Computed properties of PtCuAl (F-43m)

This crystal was modelled from RuCuAl (I-4m2; itself made from Al2Cu by substitution) by replacing Ru by Pt.

PBEsol: plane-wave DFT (Quantum ESPRESSO), gave the structure
PET-OMat-S: machine-learned potential, relaxed for itself
LDA: plane-wave DFT (GPAW), relaxed for itself

Computing times, on virtual CPUs of a shared server
Method | k-points | One run
PBEsol (Quantum ESPRESSO) | 12×12×12 | not given
LDA (GPAW) | 12×12×12 | 59 s on 2 CPUs
rSCAN (GPAW) | 12×12×12 | 2.2 min on 2 CPUs
PET-OMat-S | n/a | under 1 s on 1 CPU
One run is the wall time to compute the 3-atom cell from scratch, at fixed geometry with those k-points, plus any analysis of its bands, orbitals and charges, which differs between methods.

A machine-learned potential finds that this structure, once disturbed, distorts and gains at least 380 meV per atom. The density of states is a broadened average over interpolated bands, and can be 20% or more from the value at the Fermi level itself. The Fermi velocity is from interpolated bands, which at times puts it 10 to 20% too low.

Formation energy (eV/atom): PBEsol gives −0.249, PET-OMat-S gives −0.288, LDA gives −0.267
Volume per atom (Å³): PBEsol gives 15.31, PET-OMat-S gives 15.88, LDA gives 14.96
Density of states at E_F (states/eV per atom): PBEsol gives 0.40, LDA gives 0.39
Highest phonon at Γ (cm⁻¹): PET-OMat-S gives 254
Mean Fermi velocity (10⁵ m/s): PBEsol gives 9.2, LDA gives 9.3

It has no band gap in PBEsol.

At 0 K, local-orbital LDA in the program SIESTA finds no imaginary vibration at the zone centre, though PET-OMat-S finds it unstable against strain.

Cubic, F-43m (No. 216), with a = 5.684 Å
Al 4d (1/4, 1/4, 3/4)
Cu 4b (0, 0, 1/2)
Pt 4c (1/4, 1/4, 1/4)